Relaxed structures: CaSb2S4

In CaSb2S4, one Sb atom in 8 (site 3 of 4) was replaced by Pb or Bi. All runs used one cell of 28 atoms, in which the atoms and the lattice relaxed.

CaSb2S4 (P1), relaxed in mBEEF (VASP):
28
Lattice="-4.7825 3.3595 -6.5374 5.1104 7.3096 -0.1373 5.8463 -4.2149 -6.5912" pbc="T T T"
S 3.827 5.994 -11.426
S 2.235 -1.003 -10.614
S 3.566 2.516 -9.789
Sb 5.224 7.026 -9.746
Sb 6.077 3.337 -9.057
Sb 4.031 0.291 -8.923
S 8.619 4.135 -8.186
S 0.75 4.267 -8.091
S 5.046 5.183 -7.918
S 5.711 1.725 -7.272
S 2.406 0.373 -7.157
S -2.159 1.858 -7.176
S -0.353 7.815 -7.199
Ca 3.085 3.261 -6.738
Sb 0.1 5.513 -6.078
Sb 2.859 -1.929 -6.036
S 5.132 -1.532 -5.302
S 2.373 5.91 -5.344
S 0.74 2.767 -4.793
Ca 6.312 0.95 -4.422
Ca -1.557 1.082 -4.326
S 4.258 3.08 -4.118
S 5.589 6.599 -3.293
Sb 2.137 3.798 -3.113
Sb 2.99 0.11 -2.424
Sb 6.054 4.373 -2.427
S 1.959 1.956 -1.285
Ca -0.002 0.034 -0.105

Bi substituting for Sb (site 3 of 4) in CaSb2S4 (P1), 1 in 8, relaxed in PBEsol (our DFT code):
28
Lattice="-4.5544 3.0213 -6.5005 4.9774 7.1632 0.0849 5.2505 -4.0125 -6.4294" pbc="T T T"
Ca 5.653 6.179 -12.798
S 3.38 5.847 -10.965
S 1.917 -1.103 -10.394
S 3.545 2.126 -9.984
Sb -0.116 -0.133 -9.388
Sb 5.833 3.318 -8.797
Sb 3.694 0.019 -8.614
Sb 1.298 7.101 -8.57
S 0.804 4.032 -7.986
S 8.207 4.056 -7.948
S 4.563 5.007 -7.544
S 1.832 0.536 -7.109
S -2.09 1.595 -7.086
S 5.319 1.623 -7.019
S -0.555 7.567 -7.047
Ca 2.833 3.091 -6.367
Sb -0.257 5.157 -5.807
Bi 7.037 5.236 -5.735
S 2.065 5.734 -5.097
S 4.517 -1.386 -5.048
S 0.55 2.802 -4.529
Ca 5.999 0.838 -4.299
Ca 3.571 7.962 -4.298
S 4.083 2.979 -3.881
S 5.644 6.206 -3.438
Sb 2.049 3.915 -2.825
Sb 2.991 0.257 -2.363
S 1.717 1.948 -1.131

Bi substituting for Sb (site 3 of 4) in CaSb2S4 (P1), 1 in 8, relaxed in mBEEF (VASP):
28
Lattice="-4.6745 3.2302 -6.6393 5.0711 7.3471 -0.0317 5.6339 -4.2054 -6.6991" pbc="T T T"
Ca 0.932 -0.918 -13.264
S 3.666 5.922 -11.462
S 2.144 -1.103 -10.723
S 3.477 2.426 -9.817
Sb 5.101 7.054 -9.848
Sb 6.1 3.22 -9.028
Sb 1.379 7.651 -9.005
Sb 3.897 0.222 -8.918
S 8.517 4.037 -8.278
S 0.74 4.283 -8.114
S 5.003 5.032 -7.894
S -0.378 7.861 -7.378
S 5.637 1.562 -7.273
S -2.187 1.832 -7.327
S 2.207 0.395 -7.211
Ca 3.028 3.184 -6.78
Bi 7.498 5.295 -6.137
Sb 0.079 5.546 -6.118
S 2.355 5.938 -5.418
S 4.836 -1.605 -5.144
S 0.639 2.901 -4.851
Ca 6.16 0.856 -4.443
Ca -1.466 0.979 -4.399
S 4.196 3.045 -4.141
S 5.828 6.439 -3.746
Sb 2.109 3.857 -3.163
Sb 3.028 0.22 -2.45
S 1.773 1.977 -1.391
